Relaxed structures: Sr6AgCu

In Sr6AgCu, one Ag atom in 4 was replaced by Pd, Cd or Pt. All runs used one cell of 32 atoms, in which the atoms and the lattice relaxed.

Sr6AgCu (P-31c), relaxed in r2SCAN:
{"group": "P-31c", "cell": {"a": 7.646, "c": 14.547}, "sites": [["Ag", "2d", "1/3", "2/3", 0.75], ["Cu", "2b", 0, 0, 0], ["Sr", "12i", 0.0022, 0.3284, 0.1235]]}

Sr6AgCu (P-31c), relaxed in PBEsol:
{"group": "P-31c", "cell": {"a": 7.487, "c": 14.288}, "sites": [["Ag", "2d", "1/3", "2/3", 0.75], ["Cu", "2b", 0, 0, 0], ["Sr", "12i", 0.0043, 0.3299, 0.1235]]}

Sr6AgCu (P-31c), relaxed in HSE06:
{"group": "P-31c", "cell": {"a": 7.717, "c": 14.663}, "sites": [["Ag", "2d", "1/3", "2/3", 0.75], ["Cu", "2b", 0, 0, 0], ["Sr", "12i", 0.0042, 0.3306, 0.1238]]}

Sr6AgCu (P-31c), relaxed in HSEsol:
{"group": "P-31c", "cell": {"a": 7.606, "c": 14.466}, "sites": [["Ag", "2d", "1/3", "2/3", 0.75], ["Cu", "2b", 0, 0, 0], ["Sr", "12i", 0.0035, 0.33, 0.1239]]}

Pd substituting for Ag in Sr6AgCu (P-31c), 1 in 4, relaxed in r2SCAN:
{"group": "P312", "cell": {"a": 7.615, "c": 29.019}, "sites": [["Ag", "1d", "1/3", "2/3", 0.5], ["Ag", "2i", "2/3", "1/3", 0.2489], ["Cu", "2g", 0, 0, 0.1223], ["Cu", "2g", 0, 0, 0.3745], ["Pd", "1c", "1/3", "2/3", 0], ["Sr", "6l", 0.0019, 0.3268, 0.1852], ["Sr", "6l", 0.0028, 0.3286, 0.6877], ["Sr", "6l", 0.0105, 0.3381, 0.9393], ["Sr", "6l", 0.3287, 0.0027, 0.4364]]}

Pd substituting for Ag in Sr6AgCu (P-31c), 1 in 4, relaxed in PBEsol:
{"group": "P312", "cell": {"a": 7.457, "c": 28.517}, "sites": [["Ag", "1d", "1/3", "2/3", 0.5], ["Ag", "2i", "2/3", "1/3", 0.2487], ["Cu", "2g", 0, 0, 0.1223], ["Cu", "2g", 0, 0, 0.3744], ["Pd", "1c", "1/3", "2/3", 0], ["Sr", "6l", 0.0042, 0.3285, 0.1851], ["Sr", "6l", 0.0048, 0.3301, 0.6877], ["Sr", "6l", 0.0076, 0.3369, 0.9394], ["Sr", "6l", 0.3303, 0.0049, 0.4364]]}

Pd substituting for Ag in Sr6AgCu (P-31c), 1 in 4, relaxed in HSE06:
{"group": "P312", "cell": {"a": 7.684, "c": 29.249}, "sites": [["Ag", "1d", "1/3", "2/3", 0.5], ["Ag", "2i", "2/3", "1/3", 0.2488], ["Cu", "2g", 0, 0, 0.1219], ["Cu", "2g", 0, 0, 0.3745], ["Pd", "1c", "1/3", "2/3", 0], ["Sr", "6l", 0.0037, 0.3289, 0.1852], ["Sr", "6l", 0.0046, 0.3308, 0.6879], ["Sr", "6l", 0.0102, 0.34, 0.9397], ["Sr", "6l", 0.331, 0.0046, 0.4366]]}

Cd substituting for Ag in Sr6AgCu (P-31c), 1 in 4, relaxed in r2SCAN:
{"group": "P312", "cell": {"a": 7.668, "c": 29.191}, "sites": [["Ag", "1d", "1/3", "2/3", 0.5], ["Ag", "2i", "2/3", "1/3", 0.2513], ["Cd", "1c", "1/3", "2/3", 0], ["Cu", "2g", 0, 0, 0.1277], ["Cu", "2g", 0, 0, 0.3757], ["Sr", "6l", 0.0018, 0.328, 0.6857], ["Sr", "6l", 0.002, 0.3297, 0.1883], ["Sr", "6l", 0.3282, 0.0018, 0.437], ["Sr", "6l", 0.3291, 0.0122, 0.9345]]}

Cd substituting for Ag in Sr6AgCu (P-31c), 1 in 4, relaxed in PBEsol:
{"group": "P312", "cell": {"a": 7.513, "c": 28.665}, "sites": [["Ag", "1d", "1/3", "2/3", 0.5], ["Ag", "2i", "2/3", "1/3", 0.2514], ["Cd", "1c", "1/3", "2/3", 0], ["Cu", "2g", 0, 0, 0.1278], ["Cu", "2g", 0, 0, 0.3758], ["Sr", "6l", 0.0035, 0.3293, 0.6856], ["Sr", "6l", 0.0036, 0.331, 0.1883], ["Sr", "6l", 0.3296, 0.0034, 0.437], ["Sr", "6l", 0.3304, 0.0148, 0.9344]]}

Cd substituting for Ag in Sr6AgCu (P-31c), 1 in 4, relaxed in HSE06:
{"group": "P312", "cell": {"a": 7.738, "c": 29.423}, "sites": [["Ag", "1d", "1/3", "2/3", 0.5], ["Ag", "2i", "2/3", "1/3", 0.2513], ["Cd", "1c", "1/3", "2/3", 0], ["Cu", "2g", 0, 0, 0.1276], ["Cu", "2g", 0, 0, 0.3756], ["Sr", "6l", 0.0038, 0.3304, 0.6858], ["Sr", "6l", 0.0039, 0.3319, 0.1884], ["Sr", "6l", 0.3305, 0.0039, 0.4372], ["Sr", "6l", 0.3316, 0.0143, 0.9348]]}

Pt substituting for Ag in Sr6AgCu (P-31c), 1 in 4, relaxed in r2SCAN:
{"group": "P312", "cell": {"a": 7.613, "c": 28.972}, "sites": [["Ag", "1d", "1/3", "2/3", 0.5], ["Ag", "2i", "2/3", "1/3", 0.2485], ["Cu", "2g", 0, 0, 0.1216], ["Cu", "2g", 0, 0, 0.3742], ["Pt", "1c", "1/3", "2/3", 0], ["Sr", "6l", 0.0018, 0.3265, 0.1847], ["Sr", "6l", 0.0029, 0.3287, 0.688], ["Sr", "6l", 0.0138, 0.3418, 0.94], ["Sr", "6l", 0.3286, 0.0025, 0.4363]]}

Pt substituting for Ag in Sr6AgCu (P-31c), 1 in 4, relaxed in PBEsol:
{"group": "P312", "cell": {"a": 7.456, "c": 28.47}, "sites": [["Ag", "1d", "1/3", "2/3", 0.5], ["Ag", "2i", "2/3", "1/3", 0.2484], ["Cu", "2g", 0, 0, 0.1217], ["Cu", "2g", 0, 0, 0.3742], ["Pt", "1c", "1/3", "2/3", 0], ["Sr", "6l", 0.0042, 0.3282, 0.1848], ["Sr", "6l", 0.0049, 0.3302, 0.688], ["Sr", "6l", 0.0106, 0.3405, 0.9399], ["Sr", "6l", 0.3302, 0.0048, 0.4363]]}

Pt substituting for Ag in Sr6AgCu (P-31c), 1 in 4, relaxed in HSE06:
{"group": "P312", "cell": {"a": 7.682, "c": 29.196}, "sites": [["Ag", "1d", "1/3", "2/3", 0.5], ["Ag", "2i", "2/3", "1/3", 0.2483], ["Cu", "2g", 0, 0, 0.121], ["Cu", "2g", 0, 0, 0.3742], ["Pt", "1c", "1/3", "2/3", 0], ["Sr", "6l", 0.0037, 0.3285, 0.1847], ["Sr", "6l", 0.0048, 0.3309, 0.6883], ["Sr", "6l", 0.0144, 0.3448, 0.9405], ["Sr", "6l", 0.3307, 0.0043, 0.4364]]}

Pt substituting for Ag in Sr6AgCu (P-31c), 1 in 4, relaxed in HSEsol:
{"group": "P312", "cell": {"a": 7.571, "c": 28.809}, "sites": [["Ag", "1d", "1/3", "2/3", 0.5], ["Ag", "2i", "2/3", "1/3", 0.2484], ["Cu", "2g", 0, 0, 0.1212], ["Cu", "2g", 0, 0, 0.3742], ["Pt", "1c", "1/3", "2/3", 0], ["Sr", "6l", 0.003, 0.3281, 0.1848], ["Sr", "6l", 0.0042, 0.3303, 0.6883], ["Sr", "6l", 0.0137, 0.3437, 0.9404], ["Sr", "6l", 0.3303, 0.004, 0.4365]]}
